Relaxed structures: MgScCu2Ga2

In MgScCu2Ga2, every Sc atom was replaced by Ti or Hf. Each began in the structure of MgScCu2Ga2, and the atoms and the lattice relaxed within its symmetry.

MgScCu2Ga2 (P-3m1), relaxed in BEEF-vdW (VASP):
{"group": "P-3m1", "cell": {"a": 4.332, "c": 6.149}, "sites": [["Cu", "2d", "1/3", "2/3", 0.2428], ["Ga", "2d", "1/3", "2/3", 0.7652], ["Mg", "1b", 0, 0, 0.5], ["Sc", "1a", 0, 0, 0]]}

MgScCu2Ga2 (P-3m1), relaxed in r2SCAN+D3(BJ)-ATM+SOC (our DFT code):
{"group": "P-3m1", "cell": {"a": 4.241, "c": 6.055}, "sites": [["Cu", "2d", "1/3", "2/3", 0.2437], ["Ga", "2d", "1/3", "2/3", 0.7595], ["Mg", "1b", 0, 0, 0.5], ["Sc", "1a", 0, 0, 0]]}

MgTiCu2Ga2 (P-3m1), relaxed in PBEsol (our DFT code):
{"group": "P-3m1", "cell": {"a": 4.168, "c": 5.927}, "sites": [["Cu", "2d", "1/3", "2/3", 0.2252], ["Ga", "2d", "1/3", "2/3", 0.7783], ["Mg", "1b", 0, 0, 0.5], ["Ti", "1a", 0, 0, 0]]}

MgTiCu2Ga2 (P-3m1), relaxed in BEEF-vdW (VASP):
{"group": "P-3m1", "cell": {"a": 4.254, "c": 6.001}, "sites": [["Cu", "2d", "1/3", "2/3", 0.2296], ["Ga", "2d", "1/3", "2/3", 0.7786], ["Mg", "1b", 0, 0, 0.5], ["Ti", "1a", 0, 0, 0]]}

MgTiCu2Ga2 (P-3m1), relaxed in r2SCAN+D3(BJ)-ATM+SOC (our DFT code):
{"group": "P-3m1", "cell": {"a": 4.166, "c": 5.935}, "sites": [["Cu", "2d", "1/3", "2/3", 0.225], ["Ga", "2d", "1/3", "2/3", 0.777], ["Mg", "1b", 0, 0, 0.5], ["Ti", "1a", 0, 0, 0]]}

MgHfCu2Ga2 (P-3m1), relaxed in PBEsol (our DFT code):
{"group": "P-3m1", "cell": {"a": 4.213, "c": 6.124}, "sites": [["Cu", "2d", "1/3", "2/3", 0.2313], ["Ga", "2d", "1/3", "2/3", 0.7657], ["Hf", "1a", 0, 0, 0], ["Mg", "1b", 0, 0, 0.5]]}

MgHfCu2Ga2 (P-3m1), relaxed in BEEF-vdW (VASP):
{"group": "P-3m1", "cell": {"a": 4.298, "c": 6.2}, "sites": [["Cu", "2d", "1/3", "2/3", 0.2341], ["Ga", "2d", "1/3", "2/3", 0.7671], ["Hf", "1a", 0, 0, 0], ["Mg", "1b", 0, 0, 0.5]]}

MgHfCu2Ga2 (P-3m1), relaxed in r2SCAN+D3(BJ)-ATM+SOC (our DFT code):
{"group": "P-3m1", "cell": {"a": 4.211, "c": 6.132}, "sites": [["Cu", "2d", "1/3", "2/3", 0.2322], ["Ga", "2d", "1/3", "2/3", 0.7641], ["Hf", "1a", 0, 0, 0], ["Mg", "1b", 0, 0, 0.5]]}

MgTiCu2Ga2 (P-3m1), held on the lattice of MgScCu2Ga2, relaxed in r2SCAN (our DFT code):
{"group": "P-3m1", "cell": {"a": 4.258, "c": 6.106}, "sites": [["Cu", "2d", "1/3", "2/3", 0.2166], ["Ga", "2d", "1/3", "2/3", 0.7832], ["Mg", "1b", 0, 0, 0.5], ["Ti", "1a", 0, 0, 0]]}

MgTiCu2Ga2 (P-3m1), held on the lattice of MgScCu2Ga2, relaxed in PBEsol (our DFT code):
{"group": "P-3m1", "cell": {"a": 4.243, "c": 6.043}, "sites": [["Cu", "2d", "1/3", "2/3", 0.2188], ["Ga", "2d", "1/3", "2/3", 0.7829], ["Mg", "1b", 0, 0, 0.5], ["Ti", "1a", 0, 0, 0]]}

MgTiCu2Ga2 (P-3m1), held on the lattice of MgScCu2Ga2, relaxed in BEEF-vdW (VASP):
{"group": "P-3m1", "cell": {"a": 4.332, "c": 6.148}, "sites": [["Cu", "2d", "1/3", "2/3", 0.223], ["Ga", "2d", "1/3", "2/3", 0.7834], ["Mg", "1b", 0, 0, 0.5], ["Ti", "1a", 0, 0, 0]]}

MgTiCu2Ga2 (P-3m1), held on the lattice of MgScCu2Ga2, relaxed in r2SCAN+D3(BJ)-ATM+SOC (our DFT code):
{"group": "P-3m1", "cell": {"a": 4.241, "c": 6.055}, "sites": [["Cu", "2d", "1/3", "2/3", 0.2188], ["Ga", "2d", "1/3", "2/3", 0.7816], ["Mg", "1b", 0, 0, 0.5], ["Ti", "1a", 0, 0, 0]]}
